Computed properties of Mg6SiGe3 (Imma)

This crystal was built from Mg3Si2 (P4/mbm) by replacing 75% of the Si by Ge in an ordered pattern, then rearranging the Ge and Si atoms into a pattern of space group Imma.

We optimised the atoms and lattice with plane-wave r2SCAN in VASP, keeping the symmetry. For comparison we relaxed it with the machine-learned potential SevenNet-l3i5.

Computing times, on virtual CPUs of a shared Intel Xeon server
Method | k-points | One run
r2SCAN (VASP) | 5×5×5 | not given
r2SCAN (GPAW) | 5×5×5 | 13 min on 8 CPUs
TASK (VASP) | 5×5×5 | not given
SevenNet-l3i5 | n/a | under 1 s on 1 CPU
One run is the wall time to compute the 20-atom cell from scratch, at fixed geometry with those k-points, plus any analysis of its bands, orbitals and charges, which differs between methods.

The density of states is a broadened average over interpolated bands, and can be 20% or more from the value at the Fermi level itself. The k-mesh alone can make changes of about 3% in the density of states, so its trend here is hardly resolved.

data_Mg6SiGe3
_symmetry_space_group_name_H-M 'Imma'
_symmetry_Int_Tables_number 74
_cell_length_a 8.073
_cell_length_b 9.84
_cell_length_c 9.813
_cell_angle_alpha 90
_cell_angle_beta 90
_cell_angle_gamma 90
loop_
_atom_site_label
_atom_site_fract_x
_atom_site_fract_y
_atom_site_fract_z
Mg1 0 0 0
Mg2 0 0 0.5
Mg3 0.25 0.0759 0.25
Mg4 0.2483 0.25 0.5727
Ge1 0 0.6245 0.2491
Ge2 0 0.25 0.1282
Si1 0 0.25 0.3739

Property | r2SCAN | SevenNet-l3i5
Formation energy (eV/atom) | −0.134 | −0.102
Volume per atom (Å³) | 19.49 | 19.98
Bulk modulus (GPa) | n/a | 52
Density of states within 0.4 eV of E_F (states/eV per atom) | 0.27 | n/a

It has no band gap in r2SCAN.

At 0 K, SevenNet-l3i5 finds no imaginary vibration at the zone centre.